Relaxed structures: Hf6CuGa2

One point defect at a time was put into Hf6CuGa2: Ga vacancy; Ga-on-Hf antisite (14-fold site). The perfect cell has 27 atoms. Its lattice was held, and the atoms relaxed.

Hf6CuGa2 (P-62m), relaxed in r2SCAN+SOC:
{"group": "P-62m", "cell": {"a": 7.721, "c": 3.369}, "sites": [["Cu", "1a", 0, 0, 0], ["Ga", "2d", "1/3", "2/3", 0.5], ["Hf", "3f", 0, 0.3996, 0], ["Hf", "3g", 0, 0.7397, 0.5]]}

A neutral Ga vacancy in Hf6CuGa2 (P-62m), 27-atom cell, relaxed in r2SCAN:
{"group": "P-6", "cell": {"a": 7.726, "c": 10.122}, "sites": [["Cu", "1b", 0, 0, 0.5], ["Cu", "2g", 0, 0, 0.1723], ["Ga", "1c", "1/3", "2/3", 0], ["Ga", "2h", "1/3", "2/3", 0.3119], ["Ga", "2i", "2/3", "1/3", 0.3514], ["Hf", "3j", 0.0156, 0.2586, 0], ["Hf", "3k", 0.0205, 0.6109, 0.5], ["Hf", "6l", 0.0008, 0.2633, 0.3299], ["Hf", "6l", 0.4182, 0.3921, 0.1603]]}

A neutral Ga vacancy in Hf6CuGa2 (P-62m), 27-atom cell, relaxed in PBEsol:
{"group": "P-6", "cell": {"a": 7.678, "c": 10.009}, "sites": [["Cu", "1b", 0, 0, 0.5], ["Cu", "2g", 0, 0, 0.1727], ["Ga", "1c", "1/3", "2/3", 0], ["Ga", "2h", "1/3", "2/3", 0.3106], ["Ga", "2i", "2/3", "1/3", 0.3513], ["Hf", "3j", 0.0154, 0.2608, 0], ["Hf", "3k", 0.0207, 0.6114, 0.5], ["Hf", "6l", 0.0005, 0.2658, 0.3301], ["Hf", "6l", 0.4185, 0.3911, 0.1589]]}

A neutral Ga-on-Hf antisite (14-fold site) in Hf6CuGa2 (P-62m), 27-atom cell, relaxed in r2SCAN:
{"group": "Amm2", "cell": {"a": 10.122, "b": 13.382, "c": 7.726}, "sites": [["Cu", "2b", 0.5, 0, 0.0029], ["Cu", "4c", 0.1585, 0, 0.9871], ["Ga", "2a", 0, 0, 0.7376], ["Ga", "4d", 0, 0.1715, 0.4976], ["Ga", "8f", 0.3271, 0.166, 0.5013], ["Hf", "2b", 0.5, 0, 0.3994], ["Hf", "4c", 0.1596, 0, 0.4051], ["Hf", "4c", 0.3393, 0, 0.7412], ["Hf", "4d", 0, 0.13, 0.1376], ["Hf", "4e", 0.5, 0.2028, 0.8018], ["Hf", "8f", 0.1656, 0.1971, 0.799], ["Hf", "8f", 0.3309, 0.1279, 0.1295]]}

A neutral Ga-on-Hf antisite (14-fold site) in Hf6CuGa2 (P-62m), 27-atom cell, relaxed in PBEsol:
{"group": "Amm2", "cell": {"a": 10.009, "b": 13.299, "c": 7.678}, "sites": [["Cu", "2b", 0.5, 0, 0.0022], ["Cu", "4c", 0.1585, 0, 0.9873], ["Ga", "2a", 0, 0, 0.7349], ["Ga", "4d", 0, 0.1705, 0.4984], ["Ga", "8f", 0.3275, 0.166, 0.5013], ["Hf", "2b", 0.5, 0, 0.3992], ["Hf", "4c", 0.1601, 0, 0.4032], ["Hf", "4c", 0.3386, 0, 0.7392], ["Hf", "4d", 0, 0.131, 0.1379], ["Hf", "4e", 0.5, 0.2025, 0.8019], ["Hf", "8f", 0.166, 0.1972, 0.7999], ["Hf", "8f", 0.3306, 0.1287, 0.1307]]}

A neutral Ga-on-Hf antisite (14-fold site) in Hf6CuGa2 (P-62m), 27-atom cell, relaxed in r2SCAN+SOC:
{"group": "Amm2", "cell": {"a": 10.108, "b": 13.374, "c": 7.721}, "sites": [["Cu", "2b", 0.5, 0, 0.003], ["Cu", "4c", 0.1589, 0, 0.9872], ["Ga", "2a", 0, 0, 0.7376], ["Ga", "4d", 0, 0.1715, 0.4974], ["Ga", "8f", 0.3271, 0.166, 0.5013], ["Hf", "2b", 0.5, 0, 0.3995], ["Hf", "4c", 0.1597, 0, 0.4052], ["Hf", "4c", 0.3395, 0, 0.7411], ["Hf", "4d", 0, 0.1299, 0.1374], ["Hf", "4e", 0.5, 0.2028, 0.8018], ["Hf", "8f", 0.1654, 0.197, 0.799], ["Hf", "8f", 0.331, 0.1279, 0.1296]]}
